Relaxed structures: Hg2AsI

In Hg2AsI, every I atom was replaced by Cl or Br. Each began in the structure of Hg2AsI, and the atoms and the lattice relaxed within its symmetry.

Hg2AsCl (R3m), unstable to distortion according to a learned potential, relaxed in PBE+D3(BJ):
{"group": "R3m", "cell": {"a": 4.482, "c": 20.959}, "sites": [["As", "3a", 0, 0, 0.1362], ["Cl", "3a", 0, 0, 0.6221], ["Hg", "3a", 0, 0, 0.0149], ["Hg", "3a", 0, 0, 0.4768]]}

Hg2AsBr (R3m), unstable to distortion according to a learned potential, relaxed in PBE+D3(BJ):
{"group": "R3m", "cell": {"a": 4.496, "c": 21.808}, "sites": [["As", "3a", 0, 0, 0.1354], ["Br", "3a", 0, 0, 0.621], ["Hg", "3a", 0, 0, 0.0188], ["Hg", "3a", 0, 0, 0.4748]]}

Hg2AsBr (R3m), held on the lattice of Hg2AsI, relaxed in PBE+D3(BJ):
{"group": "R3m", "cell": {"a": 4.525, "c": 22.892}, "sites": [["As", "3a", 0, 0, 0.1323], ["Br", "3a", 0, 0, 0.6241], ["Hg", "3a", 0, 0, 0.0204], ["Hg", "3a", 0, 0, 0.4732]]}
